Relaxed structures: In4GaP2As3

One point defect at a time was put into In4GaP2As3: Ga-on-P antisite (next to 2 Ga and 2 In); P vacancy (next to 1 Ga and 3 In); As vacancy (site 3 of 3). The perfect cell has 30 atoms. Its lattice was held, and the atoms relaxed.

In4GaP2As3 (P1), relaxed in r2SCAN:
30
Lattice="-1.6092 -4.189 5.7029 1.6092 -8.378 -5.7029 9.3224 2.0945 5.7227" pbc="T T T"
In 3.295 -8.378 -3.714
As 2.819 -6.283 -2.229
P 6.962 -6.283 -1.288
In 4.596 -6.283 -0.288
As 10.859 -6.284 0.056
In 8.354 -6.284 0.876
As 4.214 -8.377 1.247
As 4.214 -4.188 1.247
In 1.686 -8.378 1.989
In 1.686 -4.189 1.989
P 7.935 -8.379 2.305
P 7.935 -4.19 2.305
Ga 5.731 -8.377 3.188
Ga 5.731 -4.188 3.188
Ga 5.731 0.001 3.188
As 1.21 -6.283 3.474
As 1.21 -2.094 3.474
In 9.616 -8.379 4.242
In 9.616 -4.19 4.242
P 5.353 -6.283 4.415
P 5.353 -2.094 4.415
In 2.987 -6.283 5.415
In 2.987 -2.094 5.415
As 9.25 -6.284 5.759
As 9.25 -2.095 5.759
In 6.745 -6.284 6.579
In 6.745 -2.095 6.579
As 2.605 -4.188 6.95
P 6.326 -4.19 8.008
In 8.007 -4.19 9.945

In4GaP2As3 (P1), relaxed in PBEsol:
30
Lattice="-1.6038 -4.1732 5.6832 1.6038 -8.3464 -5.6832 9.2885 2.0866 5.702" pbc="T T T"
In 3.288 -8.347 -3.709
As 2.808 -6.259 -2.22
P 6.939 -6.259 -1.282
In 4.584 -6.259 -0.289
As 10.816 -6.261 0.056
In 8.319 -6.26 0.874
As 4.202 -8.345 1.245
As 4.202 -4.172 1.245
In 1.684 -8.347 1.974
In 1.684 -4.173 1.974
P 7.906 -8.347 2.295
P 7.906 -4.174 2.295
Ga 5.711 -8.346 3.188
Ga 5.711 -4.172 3.188
Ga 5.711 0.001 3.188
As 1.204 -6.259 3.463
As 1.204 -2.086 3.463
In 9.578 -8.348 4.219
In 9.578 -4.175 4.219
P 5.335 -6.259 4.401
P 5.335 -2.085 4.401
In 2.98 -6.259 5.394
In 2.98 -2.085 5.394
As 9.213 -6.261 5.739
As 9.213 -2.088 5.739
In 6.715 -6.26 6.557
In 6.715 -2.087 6.557
As 2.599 -4.172 6.928
P 6.302 -4.174 7.978
In 7.974 -4.175 9.902

In4GaP2As3 (P1), relaxed in r2SCAN+D4:
30
Lattice="-1.6034 -4.1735 5.6828 1.6034 -8.347 -5.6828 9.2912 2.0867 5.703" pbc="T T T"
In 3.286 -8.347 -3.702
As 2.809 -6.26 -2.221
P 6.939 -6.259 -1.284
In 4.581 -6.259 -0.287
As 10.821 -6.261 0.058
In 8.325 -6.261 0.873
As 4.202 -8.346 1.244
As 4.202 -4.173 1.244
In 1.682 -8.347 1.981
In 1.682 -4.173 1.981
P 7.907 -8.347 2.297
P 7.907 -4.174 2.297
Ga 5.711 -8.346 3.179
Ga 5.711 -4.173 3.179
Ga 5.711 0 3.179
As 1.206 -6.26 3.462
As 1.206 -2.086 3.462
In 9.584 -8.348 4.226
In 9.584 -4.175 4.226
P 5.336 -6.259 4.399
P 5.336 -2.086 4.399
In 2.978 -6.259 5.396
In 2.978 -2.086 5.396
As 9.218 -6.261 5.74
As 9.218 -2.088 5.74
In 6.722 -6.261 6.556
In 6.722 -2.087 6.556
As 2.598 -4.173 6.927
P 6.304 -4.174 7.98
In 7.98 -4.175 9.909

A neutral Ga-on-P antisite (next to 2 Ga and 2 In) in In4GaP2As3 (P1), 30-atom cell, relaxed in r2SCAN:
30
Lattice="-1.6092 -4.189 5.7029 1.6092 -8.378 -5.7029 9.3224 2.0945 5.7227" pbc="T T T"
In 3.294 -8.376 -3.722
As 2.862 -6.279 -2.214
Ga 7.007 -6.327 -1.412
In 4.629 -6.233 -0.213
As 10.8 -6.282 0.062
In 8.281 -6.26 0.937
As 4.235 -8.378 1.261
As 4.193 -4.145 1.284
In 1.695 -8.385 1.964
In 1.664 -4.178 2.008
P 7.918 -8.395 2.314
P 7.941 -4.162 2.337
Ga 5.725 -8.3 3.219
Ga 5.73 -4.172 3.214
Ga 5.75 -0.083 3.179
As 1.191 -6.298 3.451
As 1.206 -2.08 3.488
In 9.613 -8.395 4.229
In 9.65 -4.167 4.255
P 5.351 -6.244 4.411
P 5.353 -2.127 4.414
In 2.975 -6.287 5.378
In 2.996 -2.105 5.423
As 9.276 -6.29 5.729
As 9.246 -2.079 5.771
In 6.775 -6.304 6.548
In 6.731 -2.114 6.58
As 2.594 -4.219 6.926
P 6.347 -4.236 7.97
In 7.985 -4.184 9.937

A neutral Ga-on-P antisite (next to 2 Ga and 2 In) in In4GaP2As3 (P1), 30-atom cell, relaxed in PBEsol:
30
Lattice="-1.6038 -4.1732 5.6832 1.6038 -8.3464 -5.6832 9.2885 2.0866 5.702" pbc="T T T"
In 3.279 -8.344 -3.711
As 2.856 -6.253 -2.206
Ga 6.99 -6.303 -1.42
In 4.626 -6.207 -0.22
As 10.75 -6.258 0.066
In 8.234 -6.239 0.927
As 4.226 -8.341 1.254
As 4.181 -4.128 1.279
In 1.694 -8.353 1.949
In 1.66 -4.164 2
P 7.887 -8.364 2.305
P 7.913 -4.147 2.325
Ga 5.704 -8.262 3.216
Ga 5.712 -4.157 3.207
Ga 5.731 -0.096 3.173
As 1.184 -6.277 3.438
As 1.201 -2.073 3.478
In 9.574 -8.368 4.209
In 9.616 -4.148 4.233
P 5.331 -6.216 4.401
P 5.332 -2.121 4.404
In 2.963 -6.261 5.357
In 2.984 -2.098 5.407
As 9.242 -6.266 5.703
As 9.209 -2.072 5.751
In 6.751 -6.281 6.527
In 6.702 -2.106 6.563
As 2.584 -4.204 6.908
P 6.324 -4.221 7.944
In 7.953 -4.165 9.904

A neutral Ga-on-P antisite (next to 2 Ga and 2 In) in In4GaP2As3 (P1), 30-atom cell, relaxed in r2SCAN+D4:
30
Lattice="-1.6034 -4.1735 5.6828 1.6034 -8.347 -5.6828 9.2912 2.0867 5.703" pbc="T T T"
In 3.282 -8.345 -3.71
As 2.856 -6.256 -2.203
Ga 6.986 -6.304 -1.41
In 4.621 -6.209 -0.212
As 10.759 -6.259 0.064
In 8.247 -6.237 0.933
As 4.222 -8.346 1.258
As 4.181 -4.129 1.281
In 1.691 -8.354 1.956
In 1.66 -4.163 2.001
P 7.89 -8.364 2.306
P 7.914 -4.147 2.33
Ga 5.705 -8.27 3.21
Ga 5.711 -4.157 3.205
Ga 5.73 -0.084 3.169
As 1.185 -6.275 3.44
As 1.202 -2.072 3.477
In 9.579 -8.365 4.212
In 9.619 -4.151 4.239
P 5.333 -6.22 4.395
P 5.335 -2.118 4.398
In 2.965 -6.265 5.358
In 2.986 -2.097 5.404
As 9.245 -6.267 5.71
As 9.214 -2.071 5.752
In 6.753 -6.282 6.525
In 6.707 -2.106 6.558
As 2.586 -4.204 6.903
P 6.324 -4.221 7.941
In 7.956 -4.168 9.902

A neutral P vacancy (next to 1 Ga and 3 In) in In4GaP2As3 (P1), 30-atom cell, spin-polarized, relaxed in r2SCAN:
29
Lattice="-1.6092 -4.189 5.7029 1.6092 -8.378 -5.7029 9.3224 2.0945 5.7227" pbc="T T T"
In 3.253 -8.369 -3.777
As 2.852 -6.298 -2.195
P 7.034 -6.388 -1.088
In 4.611 -6.335 -0.214
In 8.55 -6.475 1.071
As 4.195 -4.189 1.263
As 4.384 -8.428 1.381
In 1.766 -8.43 1.975
In 1.674 -4.106 2.083
P 7.967 -4.217 2.318
Ga 5.751 -4.219 3.174
Ga 5.702 0.033 3.203
Ga 5.947 -8.46 3.41
As 1.235 -6.304 3.435
As 0.948 -2.014 3.469
In 9.028 -8.186 3.729
In 9.632 -4.172 4.276
P 5.263 -2.094 4.366
P 5.391 -6.277 4.46
In 2.997 -6.292 5.416
In 2.85 -2.061 5.377
As 9.281 -10.224 5.6
As 9.287 -6.336 5.704
As 9.296 -2.005 5.759
In 6.798 -2.353 6.364
In 6.812 -6.293 6.612
As 2.59 -4.177 6.937
P 6.326 -4.177 8.051
In 8.045 -4.053 9.971

A neutral P vacancy (next to 1 Ga and 3 In) in In4GaP2As3 (P1), 30-atom cell, spin-polarized, relaxed in PBEsol:
29
Lattice="-1.6038 -4.1732 5.6832 1.6038 -8.3464 -5.6832 9.2885 2.0866 5.702" pbc="T T T"
In 3.243 -8.351 -3.754
As 2.838 -6.278 -2.184
P 7.011 -6.357 -1.09
In 4.596 -6.303 -0.213
In 8.523 -6.445 1.048
As 4.182 -4.168 1.267
As 4.38 -8.395 1.372
In 1.769 -8.41 1.96
In 1.668 -4.084 2.081
P 7.942 -4.205 2.303
Ga 5.739 -4.199 3.178
Ga 5.684 0.028 3.196
Ga 5.933 -8.427 3.394
As 1.232 -6.288 3.413
As 0.909 -2.01 3.473
In 8.956 -8.169 3.68
In 9.585 -4.164 4.266
P 5.379 -6.255 4.444
P 5.242 -2.084 4.358
In 2.99 -6.275 5.389
In 2.836 -2.057 5.354
As 9.26 -10.168 5.577
As 9.26 -6.342 5.669
As 9.266 -1.998 5.741
In 6.766 -2.293 6.376
In 6.795 -6.263 6.589
As 2.58 -4.167 6.911
P 6.307 -4.159 8.025
In 8.016 -4.037 9.938

A neutral P vacancy (next to 1 Ga and 3 In) in In4GaP2As3 (P1), 30-atom cell, spin-polarized, relaxed in r2SCAN+D4:
29
Lattice="-1.6034 -4.1735 5.6828 1.6034 -8.347 -5.6828 9.2912 2.0867 5.703" pbc="T T T"
In 3.242 -8.34 -3.76
As 2.842 -6.273 -2.184
P 7.01 -6.363 -1.087
In 4.596 -6.309 -0.21
In 8.521 -6.457 1.061
As 4.182 -4.171 1.263
As 4.38 -8.399 1.378
In 1.768 -8.403 1.962
In 1.669 -4.088 2.077
P 7.941 -4.205 2.307
Ga 5.735 -4.203 3.169
Ga 5.681 0.032 3.193
Ga 5.939 -8.43 3.396
As 1.233 -6.284 3.419
As 0.932 -2.007 3.461
In 8.982 -8.164 3.706
In 9.596 -4.156 4.263
P 5.377 -6.256 4.443
P 5.244 -2.084 4.352
In 2.989 -6.272 5.393
In 2.836 -2.055 5.354
As 9.252 -10.184 5.581
As 9.258 -6.321 5.68
As 9.263 -1.996 5.743
In 6.768 -2.316 6.357
In 6.792 -6.266 6.59
As 2.581 -4.163 6.912
P 6.303 -4.157 8.024
In 8.021 -4.039 9.934

A neutral As vacancy (site 3 of 3) in In4GaP2As3 (P1), 30-atom cell, relaxed in r2SCAN:
29
Lattice="-1.6092 -4.189 5.7029 1.6092 -8.378 -5.7029 9.3224 2.0945 5.7227" pbc="T T T"
In 3.272 -8.31 -3.762
As 2.857 -6.223 -2.248
P 6.853 -6.345 -1.243
In 4.438 -6.816 -0.185
As 10.831 -6.283 0
As 0.016 -8.374 0.099
In 8.336 -6.263 0.887
As 4.208 -4.383 1.176
In 2.077 -8.362 1.908
In 1.714 -4.201 2.034
P 7.841 -8.395 2.272
P 7.927 -4.177 2.331
Ga 5.677 -4.19 3.141
Ga 5.718 0.016 3.122
As 1.232 -6.339 3.446
As 1.189 -2.041 3.427
Ga 5.865 -8.408 3.544
In 9.591 -8.336 4.224
In 9.644 -4.195 4.249
P 5.29 -2.054 4.363
P 5.318 -6.279 4.456
In 2.92 -1.676 5.422
In 2.922 -6.295 5.461
As 9.257 -2.084 5.775
In 6.727 -2.107 6.508
In 6.808 -6.288 6.6
As 2.597 -4.008 6.867
P 6.327 -4.179 7.973
In 8.018 -4.211 9.914

A neutral As vacancy (site 3 of 3) in In4GaP2As3 (P1), 30-atom cell, relaxed in PBEsol:
29
Lattice="-1.6038 -4.1732 5.6832 1.6038 -8.3464 -5.6832 9.2885 2.0866 5.702" pbc="T T T"
In 3.255 -8.279 -3.746
As 2.849 -6.187 -2.244
P 6.818 -6.328 -1.236
In 4.424 -6.781 -0.186
As 10.793 -6.264 -0.009
As 0.048 -8.343 0.125
In 8.303 -6.238 0.879
As 4.198 -4.363 1.166
In 2.151 -8.344 1.895
In 1.713 -4.187 2.032
P 7.798 -8.36 2.257
P 7.901 -4.161 2.326
Ga 5.654 -4.17 3.14
Ga 5.693 0.012 3.119
As 1.239 -6.338 3.416
As 1.172 -2.033 3.42
Ga 5.795 -8.374 3.497
In 9.533 -8.297 4.204
In 9.606 -4.183 4.239
P 5.303 -6.244 4.447
P 5.257 -2.043 4.356
In 2.915 -6.264 5.438
In 2.894 -1.67 5.416
As 9.223 -2.074 5.759
In 6.696 -2.094 6.488
In 6.794 -6.268 6.576
As 2.581 -3.992 6.846
P 6.302 -4.165 7.941
In 7.992 -4.203 9.867

A neutral As vacancy (site 3 of 3) in In4GaP2As3 (P1), 30-atom cell, relaxed in r2SCAN+D4:
29
Lattice="-1.6034 -4.1735 5.6828 1.6034 -8.347 -5.6828 9.2912 2.0867 5.703" pbc="T T T"
In 3.26 -8.276 -3.751
As 2.854 -6.197 -2.234
P 6.82 -6.324 -1.239
In 4.42 -6.81 -0.171
As 10.792 -6.259 -0.002
As 0.03 -8.343 0.108
In 8.303 -6.239 0.88
As 4.199 -4.372 1.169
In 2.094 -8.327 1.911
In 1.713 -4.183 2.027
P 7.803 -8.363 2.261
P 7.902 -4.162 2.325
Ga 5.658 -4.176 3.131
Ga 5.697 0.016 3.111
As 1.229 -6.315 3.435
As 1.183 -2.031 3.417
Ga 5.822 -8.378 3.518
In 9.552 -8.303 4.204
In 9.615 -4.179 4.236
P 5.272 -2.048 4.344
P 5.302 -6.254 4.441
In 2.914 -6.27 5.445
In 2.913 -1.665 5.404
As 9.226 -2.075 5.758
In 6.702 -2.097 6.483
In 6.792 -6.266 6.576
As 2.589 -3.988 6.841
P 6.305 -4.163 7.943
In 7.99 -4.196 9.876
